Crystal record: CaBiS3 (C2/m)

This crystal was modelled from BaBiSe3 (C2/m) by replacing Ba by Ca, then replacing Se by S.

How was it computed?
The DFT code relaxed the cell in r2SCAN, with the DFT code's soft PAW datasets, plane waves to 500 eV, Gaussian smearing of 0.02 eV. A copy was also relaxed with the hybrid HSE06 and PBEsol.

Computing times, on virtual CPUs of a shared AMD EPYC server
Method | k-points | One run
r2SCAN | 5×5×4 | 87 s on 1 CPU
PBEsol | 5×5×4 | 48 s on 1 CPU
r2SCAN+SOC | 5×5×4 | 1.9 min on 2 CPUs
HSE06 | 3×3×2 | 64 s on 1 CPU
HISS+SOC | 3×3×2 | 2.1 min on 4 CPUs
One run is the wall time to compute the 10-atom cell from scratch, at fixed geometry with those k-points, plus any analysis of its bands, orbitals and charges, which differs between methods. Semilocal runs correct the energies, forces and stresses of HSE06 and HISS+SOC for a coarse k-mesh, and a single run's time leaves them out.

Spin-orbit coupling is left out of the properties listed below, though the crystal holds Bi. The formation energy's elemental references include the S8 molecule. The HSE06 k-mesh is coarse, which can put its gap about 0.05 eV off.

Where are the atoms?
The crystal is monoclinic (C2/m). Its primitive cell in fractional coordinates:
a, b, c = 7.591, 7.591, 8.077 Å; α, β, γ = 115.32°, 115.32°, 41.38°
S 0.1286 0.1286 0.9265
S 0.8714 0.8714 0.0735
S 0.336 0.336 0.4483
S 0.664 0.664 0.5517
S 0.4489 0.4489 0.8547
S 0.5511 0.5511 0.1453
Ca 0.1162 0.1162 0.2857
Ca 0.8838 0.8838 0.7143
Bi 0.3506 0.3506 0.1464
Bi 0.6494 0.6494 0.8536

Ca has 7 S at 2.78 to 3.31 Å; Bi has 6 S at 2.54 to 3.24 Å.

What does the calculation predict?
Property | r2SCAN | HSE06 | PBEsol
Band gap (eV) | 1.90 | 2.16 | 1.53
Formation energy (eV/atom) | −1.044 | −0.947 | −0.936
Volume per atom (Å³) | 27.37 | 27.41 | 26.33
Harmonic-mean electron mass (m_e) | 0.492 | n/a | 0.437
Harmonic-mean hole mass (m_e) | 0.53 | n/a | 0.38
Long-wavelength refractive index | n/a | n/a | 3.07

In r2SCAN the gap is indirect; the valence edge is mainly S p; the conduction edge is mainly Bi p and S p.

What is known of its stability?
At 0 K, r2SCAN finds it unstable, with imaginary vibration at the zone centre (down to 44i cm⁻¹).